Crystal record: V3ReS6Se2 (P3m1)

This crystal was built from Mo3ReS6Se2 (P3m1; itself made from MoS2 by substitution) by replacing Mo by V.

Method
Structure relaxed by PBE+D3(BJ) in the program GPAW.

Computing times, on virtual CPUs of a shared server
Method | k-points | One run
PBE+D3(BJ) (GPAW) | 13×13×2 | 21 min on 8 CPUs
One run is the wall time to compute the 12-atom cell from scratch, at fixed geometry with those k-points, plus any analysis of its bands, orbitals and charges, which differs between methods.

The density of states is a broadened average over interpolated bands, and can be 20% or more from the value at the Fermi level itself. The formation energy's elemental references include the S8 molecule. The spins were started parallel, and another order may lie lower.

Structure
The crystal is trigonal (P3m1). Its primitive cell in fractional coordinates:
a, b, c = 3.163, 3.163, 23.46 Å; α, β, γ = 90°, 90°, 120°
S 0.6667 0.3333 0.3054
S 0.3333 0.6667 0.1879
S 0.3333 0.6667 0.0619
S 0.6667 0.3333 0.815
S 0.6667 0.3333 0.9412
S 0.3333 0.6667 0.5589
Se 0.6667 0.3333 0.446
Se 0.3333 0.6667 0.6908
V 0.6667 0.3333 0.1245
V 0.6667 0.3333 0.6202
V 0.3333 0.6667 0.8782
Re 0.3333 0.6667 0.37

Properties
Property | PBE+D3(BJ)
Formation energy (eV/atom) | −0.789
Spin moment per atom (μB) | 0.14
Volume per atom (Å³) | 16.94
Density of states within 0.4 eV of E_F (states/eV per atom) | 0.61

It has no band gap in PBE+D3(BJ), and the states at the Fermi level are mainly V d and Re d.